Relaxed structures: Zn2As2O7

In Zn2As2O7, every As atom was replaced by P or V. Each began in the structure of Zn2As2O7, and the atoms and the lattice relaxed within its symmetry.

Zn2V2O7 (C2/m), held on the lattice of Zn2As2O7, relaxed in PBE (VASP):
{"group": "C2/m", "cell": {"a": 6.776, "b": 8.612, "c": 4.875, "beta": 104.81}, "sites": [["O", "2c", 0, 0, 0.5], ["O", "4i", 0.083, 0.5, 0.2747], ["O", "8j", 0.2217, 0.1654, 0.2066], ["V", "4i", 0.2313, 0, 0.4016], ["Zn", "4g", 0, 0.3126, 0]]}
